Relaxed structures: IrPt2PdSi4

Biaxial strain was applied to IrPt2PdSi4 in the (010) plane. Positive strain is tensile. Indices refer to the conventional cell of the ordered crystal (Pm). The atoms and the rest of the lattice relaxed, so that the only stress is the imposed one.

IrPt2PdSi4 (Pm), relaxed in r2SCAN (VASP):
{"group": "Pm", "cell": {"a": 5.508, "b": 3.564, "c": 6.026, "beta": 90.45}, "sites": [["Ir", "1b", 0.5005, 0.5, 0.6956], ["Pd", "1a", 0.9966, 0, 0.1955], ["Pt", "1a", 0.4983, 0, 0.3033], ["Pt", "1b", 0.0007, 0.5, 0.8063], ["Si", "1a", 0.1892, 0, 0.5854], ["Si", "1a", 0.6703, 0, 0.9163], ["Si", "1b", 0.3302, 0.5, 0.0743], ["Si", "1b", 0.8142, 0.5, 0.4233]]}

IrPt2PdSi4 (Pm), relaxed in PBEsol (VASP):
{"group": "Pm", "cell": {"a": 5.477, "b": 3.559, "c": 5.988, "beta": 90.39}, "sites": [["Ir", "1b", 0.4981, 0.5, 0.6942], ["Pd", "1a", 0, 0, 0.1936], ["Pt", "1a", 0.5011, 0, 0.3051], ["Pt", "1b", 0.9975, 0.5, 0.8079], ["Si", "1a", 0.1881, 0, 0.5867], ["Si", "1a", 0.6706, 0, 0.9152], ["Si", "1b", 0.3291, 0.5, 0.0765], ["Si", "1b", 0.8155, 0.5, 0.4208]]}

IrPt2PdSi4 (Pm), relaxed in LDA (SIESTA):
{"group": "Pm", "cell": {"a": 5.474, "b": 3.524, "c": 5.974, "beta": 90.35}, "sites": [["Ir", "1b", 0.4983, 0.5, 0.693], ["Pd", "1a", 0.9998, 0, 0.1931], ["Pt", "1a", 0.501, 0, 0.3054], ["Pt", "1b", 0.9975, 0.5, 0.8097], ["Si", "1a", 0.1872, 0, 0.5861], ["Si", "1a", 0.6703, 0, 0.9154], ["Si", "1b", 0.3293, 0.5, 0.076], ["Si", "1b", 0.8167, 0.5, 0.4213]]}

IrPt2PdSi4 (Pm), -1% biaxial strain in the (010) plane, relaxed in r2SCAN (VASP):
{"group": "Pm", "cell": {"a": 5.453, "b": 3.605, "c": 5.965, "beta": 90.46}, "sites": [["Ir", "1b", 0.4997, 0.5, 0.6956], ["Pd", "1a", 0.9978, 0, 0.1943], ["Pt", "1a", 0.4993, 0, 0.3047], ["Pt", "1b", 0.9998, 0.5, 0.806], ["Si", "1a", 0.1881, 0, 0.5879], ["Si", "1a", 0.6691, 0, 0.9141], ["Si", "1b", 0.3311, 0.5, 0.0772], ["Si", "1b", 0.8152, 0.5, 0.4203]]}

IrPt2PdSi4 (Pm), -1% biaxial strain in the (010) plane, relaxed in PBEsol (VASP):
{"group": "Pm", "cell": {"a": 5.422, "b": 3.603, "c": 5.929, "beta": 90.38}, "sites": [["Ir", "1b", 0.4974, 0.5, 0.6943], ["Pd", "1a", 0.001, 0, 0.1924], ["Pt", "1a", 0.502, 0, 0.3064], ["Pt", "1b", 0.9968, 0.5, 0.8075], ["Si", "1a", 0.187, 0, 0.5896], ["Si", "1a", 0.6694, 0, 0.9126], ["Si", "1b", 0.33, 0.5, 0.0797], ["Si", "1b", 0.8164, 0.5, 0.4175]]}

IrPt2PdSi4 (Pm), -1% biaxial strain in the (010) plane, relaxed in LDA (SIESTA):
{"group": "Pm", "cell": {"a": 5.419, "b": 3.57, "c": 5.914, "beta": 90.35}, "sites": [["Ir", "1b", 0.4976, 0.5, 0.6932], ["Pd", "1a", 0.0008, 0, 0.192], ["Pt", "1a", 0.5019, 0, 0.3066], ["Pt", "1b", 0.9967, 0.5, 0.8093], ["Si", "1a", 0.186, 0, 0.5889], ["Si", "1a", 0.6689, 0, 0.9127], ["Si", "1b", 0.3304, 0.5, 0.0793], ["Si", "1b", 0.8176, 0.5, 0.4179]]}

IrPt2PdSi4 (Pm), +1% biaxial strain in the (010) plane, relaxed in r2SCAN (VASP):
{"group": "Pm", "cell": {"a": 5.563, "b": 3.521, "c": 6.086, "beta": 90.46}, "sites": [["Ir", "1b", 0.5013, 0.5, 0.6954], ["Pd", "1a", 0.9954, 0, 0.1969], ["Pt", "1a", 0.4972, 0, 0.3019], ["Pt", "1b", 0.0014, 0.5, 0.807], ["Si", "1a", 0.1902, 0, 0.583], ["Si", "1a", 0.6715, 0, 0.9184], ["Si", "1b", 0.3295, 0.5, 0.0712], ["Si", "1b", 0.8136, 0.5, 0.4263]]}

IrPt2PdSi4 (Pm), +1% biaxial strain in the (010) plane, relaxed in PBEsol (VASP):
{"group": "Pm", "cell": {"a": 5.532, "b": 3.512, "c": 6.048, "beta": 90.38}, "sites": [["Ir", "1b", 0.4987, 0.5, 0.694], ["Pd", "1a", 0.9991, 0, 0.1948], ["Pt", "1a", 0.5003, 0, 0.3037], ["Pt", "1b", 0.9981, 0.5, 0.8084], ["Si", "1a", 0.1891, 0, 0.5839], ["Si", "1a", 0.6718, 0, 0.9177], ["Si", "1b", 0.328, 0.5, 0.0733], ["Si", "1b", 0.8148, 0.5, 0.4241]]}

IrPt2PdSi4 (Pm), +1% biaxial strain in the (010) plane, relaxed in LDA (SIESTA):
{"group": "Pm", "cell": {"a": 5.528, "b": 3.478, "c": 6.034, "beta": 90.35}, "sites": [["Ir", "1b", 0.499, 0.5, 0.6928], ["Pd", "1a", 0.9988, 0, 0.1944], ["Pt", "1a", 0.5001, 0, 0.3039], ["Pt", "1b", 0.9981, 0.5, 0.8103], ["Si", "1a", 0.1882, 0, 0.5833], ["Si", "1a", 0.6717, 0, 0.9179], ["Si", "1b", 0.3281, 0.5, 0.0728], ["Si", "1b", 0.816, 0.5, 0.4245]]}

IrPt2PdSi4 (Pm), +2% biaxial strain in the (010) plane, relaxed in r2SCAN (VASP):
{"group": "Pm", "cell": {"a": 5.618, "b": 3.476, "c": 6.146, "beta": 90.46}, "sites": [["Ir", "1b", 0.502, 0.5, 0.6951], ["Pd", "1a", 0.994, 0, 0.1985], ["Pt", "1a", 0.496, 0, 0.3], ["Pt", "1b", 0.0022, 0.5, 0.8078], ["Si", "1a", 0.1911, 0, 0.5807], ["Si", "1a", 0.673, 0, 0.9203], ["Si", "1b", 0.3284, 0.5, 0.0684], ["Si", "1b", 0.8132, 0.5, 0.4293]]}

IrPt2PdSi4 (Pm), +2% biaxial strain in the (010) plane, relaxed in PBEsol (VASP):
{"group": "Pm", "cell": {"a": 5.587, "b": 3.463, "c": 6.108, "beta": 90.38}, "sites": [["Ir", "1b", 0.4992, 0.5, 0.6937], ["Pd", "1a", 0.9982, 0, 0.1962], ["Pt", "1a", 0.4994, 0, 0.3021], ["Pt", "1b", 0.9986, 0.5, 0.8093], ["Si", "1a", 0.1899, 0, 0.5812], ["Si", "1a", 0.6733, 0, 0.9201], ["Si", "1b", 0.327, 0.5, 0.07], ["Si", "1b", 0.8145, 0.5, 0.4274]]}

IrPt2PdSi4 (Pm), +2% biaxial strain in the (010) plane, relaxed in LDA (SIESTA):
{"group": "Pm", "cell": {"a": 5.583, "b": 3.431, "c": 6.093, "beta": 90.35}, "sites": [["Ir", "1b", 0.4996, 0.5, 0.6928], ["Pd", "1a", 0.9979, 0, 0.1957], ["Pt", "1a", 0.4992, 0, 0.3024], ["Pt", "1b", 0.9988, 0.5, 0.8108], ["Si", "1a", 0.1891, 0, 0.5806], ["Si", "1a", 0.6733, 0, 0.9203], ["Si", "1b", 0.3268, 0.5, 0.0698], ["Si", "1b", 0.8153, 0.5, 0.4276]]}

IrPt2PdSi4 (Pm), +2% biaxial strain in the (010) plane, other dimensions held, relaxed in r2SCAN (VASP):
{"group": "Pm", "cell": {"a": 5.618, "b": 3.564, "c": 6.146, "beta": 90.46}, "sites": [["Ir", "1b", 0.5043, 0.5, 0.6968], ["Pd", "1a", 0.9913, 0, 0.1979], ["Pt", "1a", 0.4939, 0, 0.3008], ["Pt", "1b", 0.0051, 0.5, 0.8053], ["Si", "1a", 0.193, 0, 0.5843], ["Si", "1a", 0.6725, 0, 0.9173], ["Si", "1b", 0.329, 0.5, 0.0714], ["Si", "1b", 0.811, 0.5, 0.4262]]}

IrPt2PdSi4 (Pm), +2% biaxial strain in the (010) plane, other dimensions held, relaxed in PBEsol (VASP):
{"group": "Pm", "cell": {"a": 5.587, "b": 3.559, "c": 6.108, "beta": 90.38}, "sites": [["Ir", "1b", 0.5014, 0.5, 0.6954], ["Pd", "1a", 0.9956, 0, 0.1957], ["Pt", "1a", 0.4973, 0, 0.3028], ["Pt", "1b", 0.0012, 0.5, 0.8069], ["Si", "1a", 0.192, 0, 0.5854], ["Si", "1a", 0.673, 0, 0.9165], ["Si", "1b", 0.3274, 0.5, 0.0735], ["Si", "1b", 0.8121, 0.5, 0.4238]]}

IrPt2PdSi4 (Pm), +2% biaxial strain in the (010) plane, other dimensions held, relaxed in LDA (SIESTA):
{"group": "Pm", "cell": {"a": 5.583, "b": 3.525, "c": 6.093, "beta": 90.35}, "sites": [["Ir", "1b", 0.5015, 0.5, 0.6941], ["Pd", "1a", 0.9955, 0, 0.1952], ["Pt", "1a", 0.4973, 0, 0.3031], ["Pt", "1b", 0.001, 0.5, 0.8088], ["Si", "1a", 0.1913, 0, 0.5851], ["Si", "1a", 0.6732, 0, 0.9165], ["Si", "1b", 0.3272, 0.5, 0.0733], ["Si", "1b", 0.8131, 0.5, 0.4239]]}
